Relaxed structures: NbC

Films of NbC with (0001) faces were cut to different thicknesses. Each has the bulk's composition, and bare surfaces. The in-plane lattice was held at the bulk's, and all atoms relaxed.

NbC (P63/mmc), relaxed in RPBE (GPAW):
{"group": "P6_3/mmc", "cell": {"a": 3.725, "c": 4.444}, "sites": [["C", "2c", "1/3", "2/3", 0.25], ["Nb", "2d", "1/3", "2/3", 0.75]]}

The (0001) surface of NbC (P63/mmc), 4.4 Å film, relaxed in PBE (Quantum ESPRESSO):
4
Lattice="3.712 0 0 -1.856 3.2147 0 0 0 15.2236" pbc="T T F"
C 1.856 1.072 6.446
Nb 0 2.143 6.603
Nb 1.856 1.072 8.621
C 0 2.143 8.777

The (0001) surface of NbC (P63/mmc), 4.4 Å film, relaxed in RPBE (GPAW):
4
Lattice="3.7251 0 0 -1.8626 3.2261 0 0 0 15.2236" pbc="T T F"
C 1.863 1.075 6.44
Nb 0 2.151 6.602
Nb 1.863 1.075 8.622
C 0 2.151 8.784

The (0001) surface of NbC (P63/mmc), 6.7 Å film, relaxed in PBE (Quantum ESPRESSO):
6
Lattice="3.712 0 0 -1.856 3.2147 0 0 0 17.4471" pbc="T T F"
C 1.856 1.072 6.44
Nb 0 2.143 6.633
Nb 1.856 1.072 8.724
C 0 2.143 8.724
Nb 0 2.143 10.814
C 1.856 1.072 11.007

The (0001) surface of NbC (P63/mmc), 6.7 Å film, relaxed in RPBE (GPAW):
6
Lattice="3.7251 0 0 -1.8626 3.2261 0 0 0 17.4471" pbc="T T F"
C 1.863 1.075 6.432
Nb 0 2.151 6.628
Nb 1.863 1.075 8.724
C 0 2.151 8.724
Nb 0 2.151 10.819
C 1.863 1.075 11.015

The (0001) surface of NbC (P63/mmc), 8.9 Å film, relaxed in PBE (Quantum ESPRESSO):
8
Lattice="3.712 0 0 -1.856 3.2147 0 0 0 19.6705" pbc="T T F"
C 1.856 1.072 6.476
Nb 0 2.143 6.643
C 0 2.143 8.7
Nb 1.856 1.072 8.778
Nb 0 2.143 10.893
C 1.856 1.072 10.971
Nb 1.856 1.072 13.027
C 0 2.143 13.195

The (0001) surface of NbC (P63/mmc), 8.9 Å film, relaxed in RPBE (GPAW):
8
Lattice="3.7251 0 0 -1.8626 3.2261 0 0 0 19.6705" pbc="T T F"
C 1.863 1.075 6.464
Nb 0 2.151 6.637
C 0 2.151 8.698
Nb 1.863 1.075 8.774
Nb 0 2.151 10.896
C 1.863 1.075 10.973
Nb 1.863 1.075 13.034
C 0 2.151 13.207

The (0001) surface of NbC (P63/mmc), 11.1 Å film, relaxed in PBE (Quantum ESPRESSO):
10
Lattice="3.712 0 0 -1.856 3.2147 0 0 0 21.894" pbc="T T F"
C 1.856 1.072 6.444
Nb 0 2.143 6.624
Nb 1.856 1.072 8.739
C 0 2.143 8.728
C 1.856 1.072 10.947
Nb 0 2.143 10.947
Nb 1.856 1.072 13.155
C 0 2.143 13.166
Nb 0 2.143 15.27
C 1.856 1.072 15.45

The (0001) surface of NbC (P63/mmc), 11.1 Å film, relaxed in RPBE (GPAW):
10
Lattice="3.7251 0 0 -1.8626 3.2261 0 0 0 21.894" pbc="T T F"
C 1.863 1.075 6.424
Nb 0 2.151 6.609
Nb 1.863 1.075 8.727
C 0 2.151 8.722
C 1.863 1.075 10.947
Nb 0 2.151 10.947
Nb 1.863 1.075 13.167
C 0 2.151 13.172
Nb 0 2.151 15.285
C 1.863 1.075 15.47
